Relaxed structures: InAl2PAs2

Hydrostatic pressure was applied to InAl2PAs2. The atoms and the lattice relaxed at each pressure.

InAl2PAs2 (I-4m2), relaxed in PW91 (Quantum ESPRESSO):
{"group": "I-4m2", "cell": {"a": 4.095, "c": 17.401}, "sites": [["Al", "4e", 0, 0, 0.3253], ["As", "4f", 0, 0.5, 0.0948], ["In", "2a", 0, 0, 0], ["P", "2d", 0, 0.5, 0.75]]}

InAl2PAs2 (I-4m2), at 0.5 GPa, relaxed in r2SCAN (our DFT code):
{"group": "I-4m2", "cell": {"a": 4.053, "c": 17.222}, "sites": [["Al", "4e", 0, 0, 0.3258], ["As", "4f", 0, 0.5, 0.0945], ["In", "2a", 0, 0, 0], ["P", "2d", 0, 0.5, 0.75]]}

InAl2PAs2 (I-4m2), at 0.5 GPa, relaxed in PBEsol (our DFT code):
{"group": "I-4m2", "cell": {"a": 4.049, "c": 17.143}, "sites": [["Al", "4e", 0, 0, 0.3256], ["As", "4f", 0, 0.5, 0.0943], ["In", "2a", 0, 0, 0], ["P", "2d", 0, 0.5, 0.75]]}

InAl2PAs2 (I-4m2), at 0.5 GPa, relaxed in PW91 (Quantum ESPRESSO):
{"group": "I-4m2", "cell": {"a": 4.085, "c": 17.355}, "sites": [["Al", "4e", 0, 0, 0.3253], ["As", "4f", 0, 0.5, 0.0948], ["In", "2a", 0, 0, 0], ["P", "2d", 0, 0.5, 0.75]]}

InAl2PAs2 (I-4m2), at 1 GPa, relaxed in PW91 (Quantum ESPRESSO):
{"group": "I-4m2", "cell": {"a": 4.076, "c": 17.311}, "sites": [["Al", "4e", 0, 0, 0.3253], ["As", "4f", 0, 0.5, 0.0949], ["In", "2a", 0, 0, 0], ["P", "2d", 0, 0.5, 0.75]]}

InAl2PAs2 (I-4m2), at 2 GPa, relaxed in PW91 (Quantum ESPRESSO):
{"group": "I-4m2", "cell": {"a": 4.058, "c": 17.228}, "sites": [["Al", "4e", 0, 0, 0.3252], ["As", "4f", 0, 0.5, 0.0949], ["In", "2a", 0, 0, 0], ["P", "2d", 0, 0.5, 0.75]]}
